Relaxed structures: CoAl3

Biaxial strain was applied to CoAl3 in the (001) plane. Positive strain is tensile. The atoms and the rest of the lattice relaxed, so that the only stress is the imposed one.

CoAl3 (P4/mmm), relaxed in r2SCAN (our DFT code):
{"group": "P4/mmm", "cell": {"a": 2.728, "c": 7.404}, "sites": [["Al", "1b", 0, 0, 0.5], ["Al", "2h", 0.5, 0.5, 0.204], ["Co", "1a", 0, 0, 0]]}

CoAl3 (P4/mmm), relaxed in LDA (our DFT code):
{"group": "P4/mmm", "cell": {"a": 2.706, "c": 7.383}, "sites": [["Al", "1b", 0, 0, 0.5], ["Al", "2h", 0.5, 0.5, 0.2016], ["Co", "1a", 0, 0, 0]]}

CoAl3 (P4/mmm), relaxed in r2SCAN+rVV10 (our DFT code):
{"group": "P4/mmm", "cell": {"a": 2.724, "c": 7.387}, "sites": [["Al", "1b", 0, 0, 0.5], ["Al", "2h", 0.5, 0.5, 0.2043], ["Co", "1a", 0, 0, 0]]}

CoAl3 (P4/mmm), +0.8% biaxial strain in the (001) plane, relaxed in r2SCAN (our DFT code):
{"group": "P4/mmm", "cell": {"a": 2.75, "c": 7.343}, "sites": [["Al", "1b", 0, 0, 0.5], ["Al", "2h", 0.5, 0.5, 0.2042], ["Co", "1a", 0, 0, 0]]}

CoAl3 (P4/mmm), +0.8% biaxial strain in the (001) plane, relaxed in PBEsol (VASP):
{"group": "P4/mmm", "cell": {"a": 2.752, "c": 7.38}, "sites": [["Al", "1b", 0, 0, 0.5], ["Al", "2h", 0.5, 0.5, 0.2026], ["Co", "1a", 0, 0, 0]]}

CoAl3 (P4/mmm), +0.8% biaxial strain in the (001) plane, relaxed in LDA (our DFT code):
{"group": "P4/mmm", "cell": {"a": 2.728, "c": 7.321}, "sites": [["Al", "1b", 0, 0, 0.5], ["Al", "2h", 0.5, 0.5, 0.2015], ["Co", "1a", 0, 0, 0]]}

CoAl3 (P4/mmm), +0.8% biaxial strain in the (001) plane, relaxed in r2SCAN+rVV10 (our DFT code):
{"group": "P4/mmm", "cell": {"a": 2.746, "c": 7.326}, "sites": [["Al", "1b", 0, 0, 0.5], ["Al", "2h", 0.5, 0.5, 0.2045], ["Co", "1a", 0, 0, 0]]}

CoAl3 (P4/mmm), +1.6% biaxial strain in the (001) plane, relaxed in r2SCAN (our DFT code):
{"group": "P4/mmm", "cell": {"a": 2.772, "c": 7.282}, "sites": [["Al", "1b", 0, 0, 0.5], ["Al", "2h", 0.5, 0.5, 0.2044], ["Co", "1a", 0, 0, 0]]}

CoAl3 (P4/mmm), +1.6% biaxial strain in the (001) plane, relaxed in PBEsol (VASP):
{"group": "P4/mmm", "cell": {"a": 2.774, "c": 7.313}, "sites": [["Al", "1b", 0, 0, 0.5], ["Al", "2h", 0.5, 0.5, 0.2027], ["Co", "1a", 0, 0, 0]]}

CoAl3 (P4/mmm), +1.6% biaxial strain in the (001) plane, relaxed in LDA (our DFT code):
{"group": "P4/mmm", "cell": {"a": 2.75, "c": 7.254}, "sites": [["Al", "1b", 0, 0, 0.5], ["Al", "2h", 0.5, 0.5, 0.2015], ["Co", "1a", 0, 0, 0]]}

CoAl3 (P4/mmm), +1.6% biaxial strain in the (001) plane, relaxed in r2SCAN+rVV10 (our DFT code):
{"group": "P4/mmm", "cell": {"a": 2.768, "c": 7.265}, "sites": [["Al", "1b", 0, 0, 0.5], ["Al", "2h", 0.5, 0.5, 0.2046], ["Co", "1a", 0, 0, 0]]}

CoAl3 (P4/mmm), +2.4% biaxial strain in the (001) plane, relaxed in r2SCAN (our DFT code):
{"group": "P4/mmm", "cell": {"a": 2.794, "c": 7.196}, "sites": [["Al", "1b", 0, 0, 0.5], ["Al", "2h", 0.5, 0.5, 0.2048], ["Co", "1a", 0, 0, 0]]}

CoAl3 (P4/mmm), +2.4% biaxial strain in the (001) plane, relaxed in PBEsol (VASP):
{"group": "P4/mmm", "cell": {"a": 2.796, "c": 7.225}, "sites": [["Al", "1b", 0, 0, 0.5], ["Al", "2h", 0.5, 0.5, 0.2031], ["Co", "1a", 0, 0, 0]]}

CoAl3 (P4/mmm), +2.4% biaxial strain in the (001) plane, relaxed in LDA (our DFT code):
{"group": "P4/mmm", "cell": {"a": 2.772, "c": 7.164}, "sites": [["Al", "1b", 0, 0, 0.5], ["Al", "2h", 0.5, 0.5, 0.2019], ["Co", "1a", 0, 0, 0]]}

CoAl3 (P4/mmm), +2.4% biaxial strain in the (001) plane, relaxed in r2SCAN+rVV10 (our DFT code):
{"group": "P4/mmm", "cell": {"a": 2.79, "c": 7.179}, "sites": [["Al", "1b", 0, 0, 0.5], ["Al", "2h", 0.5, 0.5, 0.2051], ["Co", "1a", 0, 0, 0]]}

CoAl3 (P4/mmm), +2.4% biaxial strain in the (001) plane, other dimensions held, relaxed in r2SCAN (our DFT code):
{"group": "P4/mmm", "cell": {"a": 2.794, "c": 7.404}, "sites": [["Al", "1b", 0, 0, 0.5], ["Al", "2h", 0.5, 0.5, 0.2019], ["Co", "1a", 0, 0, 0]]}

CoAl3 (P4/mmm), +2.4% biaxial strain in the (001) plane, other dimensions held, relaxed in PBEsol (VASP):
{"group": "P4/mmm", "cell": {"a": 2.796, "c": 7.441}, "sites": [["Al", "1b", 0, 0, 0.5], ["Al", "2h", 0.5, 0.5, 0.1999], ["Co", "1a", 0, 0, 0]]}

CoAl3 (P4/mmm), +2.4% biaxial strain in the (001) plane, other dimensions held, relaxed in LDA (our DFT code):
{"group": "P4/mmm", "cell": {"a": 2.772, "c": 7.376}, "sites": [["Al", "1b", 0, 0, 0.5], ["Al", "2h", 0.5, 0.5, 0.1986], ["Co", "1a", 0, 0, 0]]}

CoAl3 (P4/mmm), +2.4% biaxial strain in the (001) plane, other dimensions held, relaxed in r2SCAN+rVV10 (our DFT code):
{"group": "P4/mmm", "cell": {"a": 2.79, "c": 7.387}, "sites": [["Al", "1b", 0, 0, 0.5], ["Al", "2h", 0.5, 0.5, 0.2021], ["Co", "1a", 0, 0, 0]]}
